Crystal record: LiInW2O6 (Fm-3m)

LiInW2O6 was modelled from LiOsO3 (R-3c) by replacing Os by W, then replacing 50% of the Li by In in an ordered pattern.

Method
The DFT code relaxed the cell in PBEsol, with the DFT code's soft PAW datasets, plane waves to 420 eV, Gaussian smearing of 0.1 eV. A copy was also relaxed with the machine-learned potential PET-MAD-S 1.6.

Computing times, on virtual CPUs of a shared Intel Xeon (Granite Rapids) server
Method | k-points | One run
PBEsol | 7×7×7 | 18 s on 1 CPU
r2SCAN | 7×7×7 | 12 s on 1 CPU
PET-MAD-S 1.6 | n/a | under 1 s on 1 CPU
One run is the wall time to compute the 10-atom cell from scratch, at fixed geometry with those k-points, plus any analysis of its bands, orbitals and charges, which differs between methods.

A machine-learned potential finds that this structure, once disturbed, distorts and gains at least 46 meV per atom. The density of states is a broadened average over interpolated bands, and can be 20% or more from the value at the Fermi level itself.

Structure
The crystal is cubic, Fm-3m (No. 225), with a = 7.826 Å. Its sites are In 4b (0, 0, 1/2); Li 4a (0, 0, 0); O 24d (0, 1/4, 1/4); W 8c (1/4, 1/4, 1/4).

Properties
Property | PBEsol | PET-MAD-S 1.6
Formation energy (eV/atom) | −1.855 | n/a
Volume per atom (Å³) | 11.98 | 12.10
Bulk modulus (GPa) | 224 | 219
Density of states within 0.4 eV of E_F (states/eV per atom) | 0.23 | n/a
Shear modulus (GPa) | 95 | 100
Debye temperature from elasticity (K) | 499 | 510

It has no band gap in PBEsol, and the states at the Fermi level are mainly W d and O p.

Stability
At 0 K, PBEsol finds it unstable, with imaginary vibration at the zone centre (down to 176i cm⁻¹).